Relaxed structures: Ti6Pt7Al16

In Ti6Pt7Al16, one Pt atom in 7 (site 1 of 2) was replaced by Ni, Ag or Au. All runs used one cell of 29 atoms, in which the atoms and the lattice relaxed.

Ti6Pt7Al16 (Fm-3m), relaxed in MS-PBEl (VASP):
{"group": "Fm-3m", "cell": {"a": 12.189}, "sites": [["Al", "32f", 0.12, 0.12, 0.12], ["Al", "32f", 0.1606, 0.1606, 0.3394], ["Pt", "4a", 0, 0, 0], ["Pt", "24d", 0, 0.25, 0.25], ["Ti", "24e", 0, 0, 0.3253]]}

Ni substituting for Pt (site 1 of 2) in Ti6Pt7Al16 (Fm-3m), 1 in 7, relaxed in r2SCAN (our DFT code):
{"group": "Fm-3m", "cell": {"a": 12.095}, "sites": [["Al", "32f", 0.1169, 0.1169, 0.1169], ["Al", "32f", 0.162, 0.162, 0.338], ["Ni", "4a", 0, 0, 0], ["Pt", "24d", 0, 0.25, 0.25], ["Ti", "24e", 0, 0, 0.3262]]}

Ni substituting for Pt (site 1 of 2) in Ti6Pt7Al16 (Fm-3m), 1 in 7, relaxed in PBEsol (our DFT code):
{"group": "Fm-3m", "cell": {"a": 12.071}, "sites": [["Al", "32f", 0.117, 0.117, 0.117], ["Al", "32f", 0.1608, 0.1608, 0.3392], ["Ni", "4a", 0, 0, 0], ["Pt", "24d", 0, 0.25, 0.25], ["Ti", "24e", 0, 0, 0.3263]]}

Ni substituting for Pt (site 1 of 2) in Ti6Pt7Al16 (Fm-3m), 1 in 7, relaxed in MS-PBEl (VASP):
{"group": "Fm-3m", "cell": {"a": 12.131}, "sites": [["Al", "32f", 0.1169, 0.1169, 0.1169], ["Al", "32f", 0.1615, 0.1615, 0.3385], ["Ni", "4a", 0, 0, 0], ["Pt", "24d", 0, 0.25, 0.25], ["Ti", "24e", 0, 0, 0.3255]]}

Ni substituting for Pt (site 1 of 2) in Ti6Pt7Al16 (Fm-3m), 1 in 7, relaxed in HSE06 (our DFT code):
{"group": "Fm-3m", "cell": {"a": 12.086}, "sites": [["Al", "32f", 0.117, 0.117, 0.117], ["Al", "32f", 0.161, 0.161, 0.339], ["Ni", "4a", 0, 0, 0], ["Pt", "24d", 0, 0.25, 0.25], ["Ti", "24e", 0, 0, 0.3288]]}

Ni substituting for Pt (site 1 of 2) in Ti6Pt7Al16 (Fm-3m), 1 in 7, relaxed in HISS (our DFT code):
{"group": "Fm-3m", "cell": {"a": 12.044}, "sites": [["Al", "32f", 0.117, 0.117, 0.117], ["Al", "32f", 0.1612, 0.1612, 0.3388], ["Ni", "4a", 0, 0, 0], ["Pt", "24d", 0, 0.25, 0.25], ["Ti", "24e", 0, 0, 0.3292]]}

Ag substituting for Pt (site 1 of 2) in Ti6Pt7Al16 (Fm-3m), 1 in 7, relaxed in r2SCAN (our DFT code):
{"group": "Fm-3m", "cell": {"a": 12.19}, "sites": [["Ag", "4a", 0, 0, 0], ["Al", "32f", 0.1221, 0.1221, 0.1221], ["Al", "32f", 0.1605, 0.1605, 0.3395], ["Pt", "24d", 0, 0.25, 0.25], ["Ti", "24e", 0, 0, 0.3271]]}

Ag substituting for Pt (site 1 of 2) in Ti6Pt7Al16 (Fm-3m), 1 in 7, relaxed in PBEsol (our DFT code):
{"group": "Fm-3m", "cell": {"a": 12.163}, "sites": [["Ag", "4a", 0, 0, 0], ["Al", "32f", 0.122, 0.122, 0.122], ["Al", "32f", 0.1591, 0.1591, 0.3409], ["Pt", "24d", 0, 0.25, 0.25], ["Ti", "24e", 0, 0, 0.3267]]}

Ag substituting for Pt (site 1 of 2) in Ti6Pt7Al16 (Fm-3m), 1 in 7, relaxed in MS-PBEl (VASP):
{"group": "Fm-3m", "cell": {"a": 12.22}, "sites": [["Ag", "4a", 0, 0, 0], ["Al", "32f", 0.1219, 0.1219, 0.1219], ["Al", "32f", 0.1601, 0.1601, 0.3399], ["Pt", "24d", 0, 0.25, 0.25], ["Ti", "24e", 0, 0, 0.3254]]}

Ag substituting for Pt (site 1 of 2) in Ti6Pt7Al16 (Fm-3m), 1 in 7, relaxed in HSE06 (our DFT code):
{"group": "Fm-3m", "cell": {"a": 12.181}, "sites": [["Ag", "4a", 0, 0, 0], ["Al", "32f", 0.1221, 0.1221, 0.1221], ["Al", "32f", 0.1596, 0.1596, 0.3404], ["Pt", "24d", 0, 0.25, 0.25], ["Ti", "24e", 0, 0, 0.3298]]}

Ag substituting for Pt (site 1 of 2) in Ti6Pt7Al16 (Fm-3m), 1 in 7, relaxed in HISS (our DFT code):
{"group": "Fm-3m", "cell": {"a": 12.138}, "sites": [["Ag", "4a", 0, 0, 0], ["Al", "32f", 0.1222, 0.1222, 0.1222], ["Al", "32f", 0.1598, 0.1598, 0.3402], ["Pt", "24d", 0, 0.25, 0.25], ["Ti", "24e", 0, 0, 0.3298]]}

Au substituting for Pt (site 1 of 2) in Ti6Pt7Al16 (Fm-3m), 1 in 7, relaxed in r2SCAN (our DFT code):
{"group": "Fm-3m", "cell": {"a": 12.19}, "sites": [["Al", "32f", 0.122, 0.122, 0.122], ["Al", "32f", 0.1605, 0.1605, 0.3395], ["Au", "4a", 0, 0, 0], ["Pt", "24d", 0, 0.25, 0.25], ["Ti", "24e", 0, 0, 0.328]]}

Au substituting for Pt (site 1 of 2) in Ti6Pt7Al16 (Fm-3m), 1 in 7, relaxed in PBEsol (our DFT code):
{"group": "Fm-3m", "cell": {"a": 12.164}, "sites": [["Al", "32f", 0.1221, 0.1221, 0.1221], ["Al", "32f", 0.1591, 0.1591, 0.3409], ["Au", "4a", 0, 0, 0], ["Pt", "24d", 0, 0.25, 0.25], ["Ti", "24e", 0, 0, 0.3276]]}

Au substituting for Pt (site 1 of 2) in Ti6Pt7Al16 (Fm-3m), 1 in 7, relaxed in MS-PBEl (VASP):
{"group": "Fm-3m", "cell": {"a": 12.217}, "sites": [["Al", "32f", 0.1218, 0.1218, 0.1218], ["Al", "32f", 0.1601, 0.1601, 0.3399], ["Au", "4a", 0, 0, 0], ["Pt", "24d", 0, 0.25, 0.25], ["Ti", "24e", 0, 0, 0.326]]}

Au substituting for Pt (site 1 of 2) in Ti6Pt7Al16 (Fm-3m), 1 in 7, relaxed in HSE06 (our DFT code):
{"group": "Fm-3m", "cell": {"a": 12.179}, "sites": [["Al", "32f", 0.122, 0.122, 0.122], ["Al", "32f", 0.1595, 0.1595, 0.3405], ["Au", "4a", 0, 0, 0], ["Pt", "24d", 0, 0.25, 0.25], ["Ti", "24e", 0, 0, 0.3304]]}

Au substituting for Pt (site 1 of 2) in Ti6Pt7Al16 (Fm-3m), 1 in 7, relaxed in HISS (our DFT code):
{"group": "Fm-3m", "cell": {"a": 12.135}, "sites": [["Al", "32f", 0.1219, 0.1219, 0.1219], ["Al", "32f", 0.1597, 0.1597, 0.3403], ["Au", "4a", 0, 0, 0], ["Pt", "24d", 0, 0.25, 0.25], ["Ti", "24e", 0, 0, 0.3305]]}
